Relaxed structures: Co2NiCu5

One point defect at a time was put into Co2NiCu5: Cu-on-Co antisite (site 2 of 2); Co-on-Cu antisite (site 4 of 5). The perfect cell has 32 atoms. Its lattice was held, and the atoms relaxed.

Co2NiCu5 (Pmm2), spin-polarized, relaxed in r2SCAN:
{"group": "Pmm2", "cell": {"a": 2.492, "b": 4.104, "c": 8.746}, "sites": [["Co", "1a", 0, 0, 0.8402], ["Co", "1d", 0.5, 0.5, 0.9094], ["Cu", "1a", 0, 0, 0.3383], ["Cu", "1b", 0, 0.5, 0.1667], ["Cu", "1b", 0, 0.5, 0.6601], ["Cu", "1c", 0.5, 0, 0.0874], ["Cu", "1c", 0.5, 0, 0.5851], ["Ni", "1d", 0.5, 0.5, 0.4128]]}

Co2NiCu5 (Pmm2), spin-polarized, relaxed in r2SCAN+rVV10:
{"group": "Pmm2", "cell": {"a": 2.484, "b": 4.087, "c": 8.707}, "sites": [["Co", "1b", 0, 0.5, 0.8395], ["Co", "1c", 0.5, 0, 0.9101], ["Cu", "1a", 0, 0, 0.1668], ["Cu", "1a", 0, 0, 0.6605], ["Cu", "1b", 0, 0.5, 0.338], ["Cu", "1d", 0.5, 0.5, 0.0872], ["Cu", "1d", 0.5, 0.5, 0.5848], ["Ni", "1c", 0.5, 0, 0.413]]}

A neutral Cu-on-Co antisite (site 2 of 2) in Co2NiCu5 (Pmm2), 32-atom cell, spin-polarized, relaxed in r2SCAN:
{"group": "Fmm2", "cell": {"a": 8.209, "b": 9.97, "c": 17.493}, "sites": [["Co", "4a", 0, 0, 0.3293], ["Co", "8c", 0, 0.2467, 0.3309], ["Co", "16e", 0.2476, 0.1276, 0.2941], ["Cu", "4a", 0, 0, 0.0809], ["Cu", "4a", 0, 0, 0.5819], ["Cu", "4a", 0, 0, 0.8337], ["Cu", "8b", 0.25, 0.25, 0.1659], ["Cu", "8b", 0.25, 0.25, 0.4196], ["Cu", "8c", 0, 0.1242, 0.7084], ["Cu", "8c", 0, 0.1242, 0.4579], ["Cu", "8c", 0, 0.1254, 0.2059], ["Cu", "8c", 0, 0.126, 0.9584], ["Cu", "8c", 0, 0.2493, 0.5815], ["Cu", "8d", 0.2495, 0, 0.9187], ["Cu", "8d", 0.2498, 0, 0.666], ["Ni", "16e", 0.25, 0.1249, 0.543]]}

A neutral Cu-on-Co antisite (site 2 of 2) in Co2NiCu5 (Pmm2), 32-atom cell, spin-polarized, relaxed in PBEsol:
{"group": "Fmm2", "cell": {"a": 8.131, "b": 9.884, "c": 17.446}, "sites": [["Co", "4a", 0, 0, 0.3325], ["Co", "8c", 0, 0.2483, 0.3323], ["Co", "16e", 0.2466, 0.1263, 0.2926], ["Cu", "4a", 0, 0, 0.0821], ["Cu", "4a", 0, 0, 0.5828], ["Cu", "4a", 0, 0, 0.833], ["Cu", "8b", 0.25, 0.25, 0.1657], ["Cu", "8b", 0.25, 0.25, 0.4173], ["Cu", "8c", 0, 0.1245, 0.4585], ["Cu", "8c", 0, 0.1249, 0.2082], ["Cu", "8c", 0, 0.125, 0.7094], ["Cu", "8c", 0, 0.1259, 0.9588], ["Cu", "8c", 0, 0.2497, 0.5824], ["Cu", "8d", 0.2494, 0, 0.9173], ["Cu", "8d", 0.2498, 0, 0.6658], ["Ni", "16e", 0.25, 0.125, 0.042]]}

A neutral Cu-on-Co antisite (site 2 of 2) in Co2NiCu5 (Pmm2), 32-atom cell, spin-polarized, relaxed in r2SCAN+rVV10:
{"group": "Fmm2", "cell": {"a": 8.174, "b": 9.935, "c": 17.414}, "sites": [["Co", "4a", 0, 0, 0.3295], ["Co", "8c", 0, 0.247, 0.3309], ["Co", "16e", 0.2477, 0.1274, 0.294], ["Cu", "4a", 0, 0, 0.0809], ["Cu", "4a", 0, 0, 0.5819], ["Cu", "4a", 0, 0, 0.8336], ["Cu", "8b", 0.25, 0.25, 0.1659], ["Cu", "8b", 0.25, 0.25, 0.4195], ["Cu", "8c", 0, 0.1242, 0.7083], ["Cu", "8c", 0, 0.1242, 0.4579], ["Cu", "8c", 0, 0.1254, 0.2059], ["Cu", "8c", 0, 0.126, 0.9584], ["Cu", "8c", 0, 0.2493, 0.5815], ["Cu", "8d", 0.2494, 0, 0.9187], ["Cu", "8d", 0.2499, 0, 0.6661], ["Ni", "16e", 0.25, 0.1249, 0.543]]}

A neutral Co-on-Cu antisite (site 4 of 5) in Co2NiCu5 (Pmm2), 32-atom cell, spin-polarized, relaxed in r2SCAN:
{"group": "Fmm2", "cell": {"a": 8.209, "b": 9.97, "c": 17.493}, "sites": [["Co", "4a", 0, 0, 0.0771], ["Co", "4a", 0, 0, 0.3292], ["Co", "4a", 0, 0, 0.8291], ["Co", "8c", 0, 0.2493, 0.329], ["Co", "16e", 0.2499, 0.1248, 0.296], ["Cu", "4a", 0, 0, 0.5804], ["Cu", "8b", 0.25, 0.25, 0.1678], ["Cu", "8b", 0.25, 0.25, 0.4203], ["Cu", "8c", 0, 0.124, 0.2049], ["Cu", "8c", 0, 0.1247, 0.4573], ["Cu", "8c", 0, 0.1254, 0.7062], ["Cu", "8c", 0, 0.1262, 0.956], ["Cu", "8c", 0, 0.2484, 0.5807], ["Cu", "8d", 0.249, 0, 0.6677], ["Cu", "8d", 0.2497, 0, 0.9206], ["Ni", "16e", 0.2472, 0.125, 0.0448]]}

A neutral Co-on-Cu antisite (site 4 of 5) in Co2NiCu5 (Pmm2), 32-atom cell, spin-polarized, relaxed in PBEsol:
{"group": "Fmm2", "cell": {"a": 8.131, "b": 9.884, "c": 17.446}, "sites": [["Co", "4a", 0, 0, 0.0808], ["Co", "4a", 0, 0, 0.3324], ["Co", "4a", 0, 0, 0.8321], ["Co", "8c", 0, 0.2496, 0.3321], ["Co", "16e", 0.2498, 0.125, 0.293], ["Cu", "4a", 0, 0, 0.5822], ["Cu", "8b", 0.25, 0.25, 0.1664], ["Cu", "8b", 0.25, 0.25, 0.4175], ["Cu", "8c", 0, 0.1242, 0.208], ["Cu", "8c", 0, 0.1249, 0.4586], ["Cu", "8c", 0, 0.1251, 0.7087], ["Cu", "8c", 0, 0.1252, 0.9578], ["Cu", "8c", 0, 0.2499, 0.5823], ["Cu", "8d", 0.2494, 0, 0.1661], ["Cu", "8d", 0.2498, 0, 0.4173], ["Ni", "16e", 0.2468, 0.1243, 0.0427]]}

A neutral Co-on-Cu antisite (site 4 of 5) in Co2NiCu5 (Pmm2), 32-atom cell, spin-polarized, relaxed in r2SCAN+rVV10:
{"group": "Fmm2", "cell": {"a": 8.174, "b": 9.935, "c": 17.414}, "sites": [["Co", "4a", 0, 0, 0.0773], ["Co", "4a", 0, 0, 0.3295], ["Co", "4a", 0, 0, 0.8293], ["Co", "8c", 0, 0.2493, 0.3293], ["Co", "16e", 0.2499, 0.1248, 0.2957], ["Cu", "4a", 0, 0, 0.5806], ["Cu", "8b", 0.25, 0.25, 0.1677], ["Cu", "8b", 0.25, 0.25, 0.4202], ["Cu", "8c", 0, 0.124, 0.205], ["Cu", "8c", 0, 0.1247, 0.4574], ["Cu", "8c", 0, 0.1254, 0.7063], ["Cu", "8c", 0, 0.1261, 0.9562], ["Cu", "8c", 0, 0.2485, 0.5808], ["Cu", "8d", 0.249, 0, 0.6676], ["Cu", "8d", 0.2497, 0, 0.9204], ["Ni", "16e", 0.2473, 0.125, 0.0447]]}
